Orthorhombic SrCo2GeN from first principles

The starting structure is a calculated one from the Alexandria database (agm005007699).

Method
Our DFT code relaxed the cell in r2SCAN, with our DFT code's soft PAW datasets, plane waves to 500 eV, Gaussian smearing of 0.1 eV. That geometry also served for the hybrid HSE06 (our DFT code). A copy was also relaxed with PBEsol (our DFT code).

Computing times, on virtual CPUs of a shared AMD EPYC server
Method | k-points | One run
r2SCAN (our DFT code) | 10×10×5 | 2 min on 1 CPU
r2SCAN (VASP) | 10×10×5 | not given
PBEsol (our DFT code) | 10×10×5 | 74 s on 1 CPU
r2SCAN+rVV10 (our DFT code) | 10×10×5 | 88 s on 1 CPU
HSE06 (our DFT code) | 10×10×5 | 73 s on 12 CPUs
PBEsol+DMFT (w2dynamics) | 10×10×6 | not given
One run is the wall time to compute the 10-atom cell from scratch, at fixed geometry with those k-points, plus any analysis of its bands, orbitals and charges, which differs between methods. DMFT's k-points and times are for primitive cells, which can have fewer atoms, and one run covers its bands and all the iterations of its loop.

The properties listed below are for a state with no moment on Co. HSE06 tends to make a metal's bands too wide and its moments too large, so a GGA is often nearer to measurement. The density of states is a broadened average over interpolated bands, and can be 20% or more from the value at the Fermi level itself.

Structure
The crystal is orthorhombic (Cmcm). Its primitive cell in JSON:
{"lattice_angstrom": [[1.9572, -5.3813, 0.0], [1.9572, 5.3813, 0.0], [0.0, 0.0, 6.7936]], "species": ["N", "N", "Co", "Co", "Co", "Co", "Ge", "Ge", "Sr", "Sr"], "fractional": [[0.0, 0.0, 0.0], [0.0, 0.0, 0.5], [0.8438, 0.1562, 0.0576], [0.1562, 0.8438, 0.9424], [0.1562, 0.8438, 0.5576], [0.8438, 0.1562, 0.4424], [0.2729, 0.7271, 0.25], [0.7271, 0.2729, 0.75], [0.5519, 0.4481, 0.25], [0.4481, 0.5519, 0.75]]}

Properties
Formation energy (eV/atom): r2SCAN gives −0.385, PBEsol gives −0.521
Volume per atom (Å³): r2SCAN gives 14.31, PBEsol gives 14.00
Bulk modulus (GPa): PBEsol gives 133
Density of states at E_F (states/eV per atom): r2SCAN gives 0.48, HSE06 gives 0.32, PBEsol gives 0.50
Shear modulus (GPa): PBEsol gives 76

It has no band gap in r2SCAN, and the states at the Fermi level are mainly Co d. It has none in HSE06 either. Dynamical mean-field theory (PBEsol+DMFT in w2dynamics; U = 8.1 eV and J = 0.88 eV on Co d; a static U of 6 eV on N p) describes the paramagnet at 600 K. Such results depend on U and J, and some true Mott insulators stay metals. The paramagnet is a Fermi liquid. It has a mass enhancement of 1.5 and no large unscreened d moment.

Stability
At 0 K, PBEsol finds no imaginary vibration at the zone centre.